Relaxed structures: ScSi2NbTe8

A uniaxial stress strained ScSi2NbTe8 along [010]. Positive strain is tensile. Indices refer to the conventional cell of the ordered crystal (Cm). The atoms and the rest of the lattice relaxed, so that the only stress is the imposed one.

ScSi2NbTe8 (Cm), -0.75% uniaxial strain along [010], relaxed in PBEsol (GPAW):
{"group": "Cm", "cell": {"a": 15.834, "b": 3.782, "c": 10.714, "beta": 90.24}, "sites": [["Nb", "2a", 0.1532, 0.5, 0.2236], ["Sc", "2a", 0.3468, 0, 0.7322], ["Si", "2a", 0.2333, 0, 0.54], ["Si", "2a", 0.2661, 0.5, 0.0373], ["Te", "2a", 0.0188, 0, 0.2582], ["Te", "2a", 0.1045, 0, 0.0348], ["Te", "2a", 0.1225, 0.5, 0.495], ["Te", "2a", 0.2149, 0.5, 0.8059], ["Te", "2a", 0.2775, 0, 0.3032], ["Te", "2a", 0.3773, 0, 0.0111], ["Te", "2a", 0.3984, 0.5, 0.5299], ["Te", "2a", 0.4867, 0.5, 0.7507]]}

ScSi2NbTe8 (Cm), -1.5% uniaxial strain along [010], relaxed in PBEsol (GPAW):
{"group": "Cm", "cell": {"a": 15.879, "b": 3.753, "c": 10.721, "beta": 90.27}, "sites": [["Nb", "2a", 0.1534, 0.5, 0.2237], ["Sc", "2a", 0.3467, 0, 0.7323], ["Si", "2a", 0.2335, 0, 0.54], ["Si", "2a", 0.2658, 0.5, 0.0373], ["Te", "2a", 0.0189, 0, 0.258], ["Te", "2a", 0.1043, 0, 0.0346], ["Te", "2a", 0.1225, 0.5, 0.495], ["Te", "2a", 0.2147, 0.5, 0.8059], ["Te", "2a", 0.2778, 0, 0.3034], ["Te", "2a", 0.3772, 0, 0.0112], ["Te", "2a", 0.3985, 0.5, 0.5299], ["Te", "2a", 0.4868, 0.5, 0.7506]]}

ScSi2NbTe8 (Cm), -2.25% uniaxial strain along [010], relaxed in PBEsol (GPAW):
{"group": "Cm", "cell": {"a": 15.92, "b": 3.725, "c": 10.728, "beta": 90.29}, "sites": [["Nb", "2a", 0.1535, 0.5, 0.2238], ["Sc", "2a", 0.3466, 0, 0.7323], ["Si", "2a", 0.2337, 0, 0.5401], ["Si", "2a", 0.2656, 0.5, 0.0372], ["Te", "2a", 0.0189, 0, 0.2577], ["Te", "2a", 0.104, 0, 0.0345], ["Te", "2a", 0.1225, 0.5, 0.495], ["Te", "2a", 0.2145, 0.5, 0.806], ["Te", "2a", 0.2781, 0, 0.3036], ["Te", "2a", 0.3771, 0, 0.0113], ["Te", "2a", 0.3987, 0.5, 0.53], ["Te", "2a", 0.4868, 0.5, 0.7505]]}

ScSi2NbTe8 (Cm), -2.25% uniaxial strain along [010], other dimensions held, relaxed in PBEsol (GPAW):
{"group": "Cm", "cell": {"a": 15.787, "b": 3.725, "c": 10.711, "beta": 90.21}, "sites": [["Nb", "2a", 0.1528, 0.5, 0.224], ["Sc", "2a", 0.3473, 0, 0.7323], ["Si", "2a", 0.2338, 0, 0.5402], ["Si", "2a", 0.2656, 0.5, 0.0373], ["Te", "2a", 0.017, 0, 0.2581], ["Te", "2a", 0.1033, 0, 0.0346], ["Te", "2a", 0.1219, 0.5, 0.4953], ["Te", "2a", 0.2142, 0.5, 0.8058], ["Te", "2a", 0.2785, 0, 0.3034], ["Te", "2a", 0.378, 0, 0.0111], ["Te", "2a", 0.3993, 0.5, 0.5296], ["Te", "2a", 0.4883, 0.5, 0.7504]]}
